Orthorhombic CsMg2Cd2As3 from first principles

This crystal was built from CsMg2Cd2As3 (P-4m2) by relaxing it anew from a structure of space group Pmmm.

HSE06: hybrid DFT (VASP), gave the structure
r2SCAN: meta-GGA DFT (VASP), relaxed for itself
PET-MAD-S 1.6+D3(BJ): machine-learned potential, relaxed for itself

Computing times, on virtual CPUs of a shared Intel Xeon server
Method | k-points | One run
HSE06 (VASP) | 3×3×2 | not given
r2SCAN (VASP) | 6×6×3 | not given
v2-sregTM (VASP) | 6×6×3 | not given
rSCAN (GPAW) | 6×6×3 | 5.8 min on 2 CPUs
DD-RSH-CAM (VASP) | 3×3×2 | not given
PET-MAD-S 1.6+D3(BJ) | n/a | under 1 s on 1 CPU
One run is the wall time to compute the 8-atom cell from scratch, at fixed geometry with those k-points, plus any analysis of its bands, orbitals and charges, which differs between methods. One run of DD-RSH-CAM (VASP) leaves out the run for its permittivity. Semilocal runs correct the energies, forces and stresses of HSE06 (VASP) for a coarse k-mesh, and a single run's time leaves them out.

The HSE06 k-mesh is coarse, which can put its gap about 0.1 eV off.

The crystal is orthorhombic (Pmmm). Its primitive cell in extended XYZ format, in Å:
8
Lattice="4.4843 0 0 0 4.5109 0 0 0 10.937" pbc="T T T"
Mg 2.242 0 3.745
Mg 2.242 0 7.192
As 0 0 5.469
As 2.242 2.255 2.315
As 2.242 2.255 8.622
Cd 0 2.255 3.735
Cd 0 2.255 7.202
Cs 0 0 0

Band gap (eV): HSE06 gives 1.32, r2SCAN gives 1.06
Formation energy (eV/atom): HSE06 gives −0.567, r2SCAN gives −0.608, PET-MAD-S 1.6+D3(BJ) gives −0.617
Volume per atom (Å³): HSE06 gives 27.65, r2SCAN gives 27.48, PET-MAD-S 1.6+D3(BJ) gives 26.54
Bulk modulus (GPa): HSE06 gives 28, r2SCAN gives 30, PET-MAD-S 1.6+D3(BJ) gives 32
Harmonic-mean electron mass (m_e): r2SCAN gives 0.135
Harmonic-mean hole mass (m_e): r2SCAN gives 0.34

In HSE06 the gap is direct; the valence edge is mainly As p; the conduction edge is mainly Cd s and As s. WC in the program GPAW disagrees on the band gap, giving 0.57 eV. All-electron PBEsol in the program FLEUR disagrees on the band gap, giving 0.58 eV.

At 0 K, PBEsol in the program VASP finds no imaginary vibration at the zone centre.